Relaxed structures: Pt5Ni4

Films of Pt5Ni4 with (110) faces were cut to different thicknesses. Each has the bulk's composition, and bare surfaces. Indices refer to the conventional cell of the ordered crystal (I4/mmm). On the cubic axes of the simpler crystal in which Ni and Pt aren't told apart, (110) is of the type {100}. The in-plane lattice was held at the bulk's, and all atoms relaxed.

Pt5Ni4 (I4/mmm), spin-polarized, relaxed in PBEsol:
{"group": "I4/mmm", "cell": {"a": 8.019, "c": 3.683}, "sites": [["Ni", "8h", 0.1672, 0.1672, 0.5], ["Pt", "2a", 0, 0, 0], ["Pt", "8i", 0, 0.3259, 0]]}

The (110) surface of Pt5Ni4 (I4/mmm), 5.7 Å film, spin-polarized, relaxed in r2SCAN:
9
Lattice="6.0088 0.0011 0 -1.142 3.523 0 0 0 16.7979" pbc="T T F"
Ni 0 0 6.641
Pt 3.648 1.183 6.568
Pt 1.219 2.342 6.568
Ni 1.836 0.595 8.399
Pt -0.571 1.762 8.399
Ni 3.031 2.929 8.399
Ni 0 0 10.157
Pt 3.648 1.183 10.23
Pt 1.219 2.342 10.23

The (110) surface of Pt5Ni4 (I4/mmm), 5.7 Å film, spin-polarized, relaxed in PBEsol:
9
Lattice="5.962 -0.0028 0 -1.1354 3.5027 0 0 0 16.7979" pbc="T T F"
Pt 3.606 1.169 6.584
Pt 1.22 2.331 6.584
Ni 0 0 6.657
Ni 1.798 0.583 8.399
Pt -0.568 1.751 8.399
Ni 3.029 2.917 8.399
Ni 0 0 10.141
Pt 3.606 1.169 10.214
Pt 1.22 2.331 10.214

The (110) surface of Pt5Ni4 (I4/mmm), 11.3 Å film, spin-polarized, relaxed in r2SCAN:
18
Lattice="6.0088 0.0011 0 -1.142 3.523 0 0 0 22.4729" pbc="T T F"
Pt 3.633 1.178 6.543
Pt 1.234 2.347 6.543
Ni 0 0 6.612
Pt -0.571 1.762 8.348
Ni 1.83 0.593 8.385
Ni 3.037 2.931 8.385
Pt 3.68 1.193 10.239
Pt 1.187 2.331 10.239
Ni 0 0 10.291
Pt 1.758 0.57 12.234
Ni -0.571 1.762 12.182
Pt 3.109 2.954 12.234
Pt 0 0 14.125
Ni 3.608 1.169 14.087
Ni 1.259 2.355 14.087
Pt 1.805 0.585 15.93
Ni -0.571 1.762 15.861
Pt 3.062 2.939 15.93

The (110) surface of Pt5Ni4 (I4/mmm), 11.3 Å film, spin-polarized, relaxed in PBEsol:
18
Lattice="5.962 -0.0028 0 -1.1354 3.5027 0 0 0 22.4729" pbc="T T F"
Pt 3.605 1.168 6.58
Pt 1.222 2.331 6.58
Ni 0 0 6.658
Ni 1.802 0.584 8.396
Pt -0.568 1.751 8.388
Ni 3.025 2.916 8.396
Pt 3.641 1.18 10.247
Pt 1.186 2.32 10.247
Ni 0 0 10.292
Pt 1.753 0.568 12.226
Ni -0.568 1.751 12.181
Pt 3.073 2.932 12.226
Pt 0 0 14.084
Ni 3.592 1.164 14.077
Ni 1.234 2.335 14.077
Ni -0.568 1.751 15.815
Pt 1.789 0.58 15.893
Pt 3.037 2.92 15.893

The (110) surface of Pt5Ni4 (I4/mmm), 17.0 Å film, spin-polarized, relaxed in r2SCAN:
27
Lattice="6.0088 0.0011 0 -1.142 3.523 0 0 0 28.1479" pbc="T T F"
Pt 3.635 1.178 6.525
Pt 1.232 2.346 6.525
Ni 0 0 6.608
Pt -0.571 1.762 8.335
Ni 1.831 0.593 8.366
Ni 3.036 2.931 8.366
Pt 3.677 1.192 10.214
Pt 1.189 2.332 10.214
Ni 0 0 10.296
Pt 1.769 0.573 12.211
Ni -0.571 1.762 12.18
Pt 3.098 2.951 12.211
Pt 0 0 14.074
Ni 3.612 1.171 14.074
Ni 1.255 2.353 14.074
Pt 1.769 0.573 15.937
Pt 3.098 2.951 15.937
Ni -0.571 1.762 15.968
Ni 0 0 17.852
Pt 3.677 1.192 17.934
Pt 1.189 2.332 17.934
Ni 1.831 0.593 19.782
Pt -0.571 1.762 19.813
Ni 3.036 2.931 19.782
Ni 0 0 21.54
Pt 3.635 1.178 21.623
Pt 1.232 2.346 21.623

The (110) surface of Pt5Ni4 (I4/mmm), 17.0 Å film, spin-polarized, relaxed in PBEsol:
27
Lattice="5.962 -0.0028 0 -1.1354 3.5027 0 0 0 28.1479" pbc="T T F"
Pt 3.604 1.168 6.582
Pt 1.223 2.332 6.582
Ni 0 0 6.66
Ni 1.8 0.583 8.402
Pt -0.568 1.751 8.391
Ni 3.027 2.916 8.402
Pt 3.641 1.18 10.247
Pt 1.186 2.32 10.247
Ni 0 0 10.303
Pt 1.758 0.57 12.223
Ni -0.568 1.751 12.186
Pt 3.069 2.93 12.223
Pt 0 0 14.074
Ni 3.587 1.163 14.074
Ni 1.24 2.337 14.074
Pt 1.758 0.57 15.925
Pt 3.069 2.93 15.925
Ni -0.568 1.751 15.962
Ni 0 0 17.845
Pt 3.641 1.18 17.901
Pt 1.186 2.32 17.901
Ni 1.8 0.583 19.746
Ni 3.027 2.916 19.746
Pt -0.568 1.751 19.757
Ni 0 0 21.488
Pt 3.604 1.168 21.566
Pt 1.223 2.332 21.566

The (110) surface of Pt5Ni4 (I4/mmm), 22.7 Å film, spin-polarized, relaxed in r2SCAN:
36
Lattice="6.0088 0.0011 0 -1.142 3.523 0 0 0 33.8229" pbc="T T F"
Pt 3.635 1.178 6.498
Pt 1.232 2.346 6.498
Ni 0 0 6.578
Ni 1.83 0.593 8.34
Pt -0.571 1.762 8.309
Ni 3.037 2.931 8.34
Pt 3.677 1.192 10.188
Pt 1.19 2.332 10.188
Ni 0 0 10.274
Pt 1.769 0.573 12.188
Ni -0.571 1.762 12.155
Pt 3.098 2.951 12.188
Pt 0 0 14.053
Ni 3.613 1.171 14.053
Ni 1.254 2.353 14.053
Pt 1.769 0.573 15.913
Pt 3.098 2.951 15.913
Ni -0.571 1.762 15.968
Ni 0 0 17.855
Pt 3.669 1.189 17.91
Pt 1.198 2.335 17.91
Ni 1.825 0.591 19.77
Pt -0.571 1.762 19.77
Ni 3.042 2.933 19.77
Pt 3.669 1.189 21.635
Pt 1.198 2.335 21.635
Ni 0 0 21.668
Ni -0.571 1.762 23.549
Pt 1.761 0.571 23.635
Pt 3.106 2.953 23.635
Pt 0 0 25.514
Ni 3.608 1.169 25.483
Ni 1.259 2.355 25.483
Ni -0.571 1.762 27.245
Pt 1.803 0.584 27.325
Pt 3.064 2.94 27.325

The (110) surface of Pt5Ni4 (I4/mmm), 22.7 Å film, spin-polarized, relaxed in PBEsol:
36
Lattice="5.962 -0.0028 0 -1.1354 3.5027 0 0 0 33.8229" pbc="T T F"
Pt 3.604 1.168 6.586
Pt 1.222 2.332 6.586
Ni 0 0 6.662
Ni 1.8 0.583 8.404
Pt -0.568 1.751 8.394
Ni 3.027 2.917 8.404
Pt 3.641 1.18 10.249
Pt 1.186 2.32 10.249
Ni 0 0 10.303
Pt 1.758 0.57 12.225
Ni -0.568 1.751 12.188
Pt 3.069 2.93 12.225
Pt 0 0 14.078
Ni 3.589 1.163 14.078
Ni 1.238 2.337 14.078
Pt 1.758 0.57 15.925
Pt 3.068 2.93 15.925
Ni -0.568 1.751 15.972
Ni 0 0 17.851
Pt 3.636 1.179 17.898
Pt 1.191 2.321 17.898
Ni 1.806 0.585 19.745
Pt -0.568 1.751 19.745
Ni 3.021 2.915 19.745
Ni 0 0 21.635
Pt 3.637 1.179 21.598
Pt 1.19 2.321 21.598
Ni -0.568 1.751 23.519
Pt 1.754 0.568 23.573
Pt 3.073 2.931 23.573
Pt 0 0 25.429
Ni 3.595 1.165 25.419
Ni 1.232 2.335 25.419
Pt 1.79 0.58 27.237
Ni -0.568 1.751 27.161
Pt 3.036 2.92 27.237
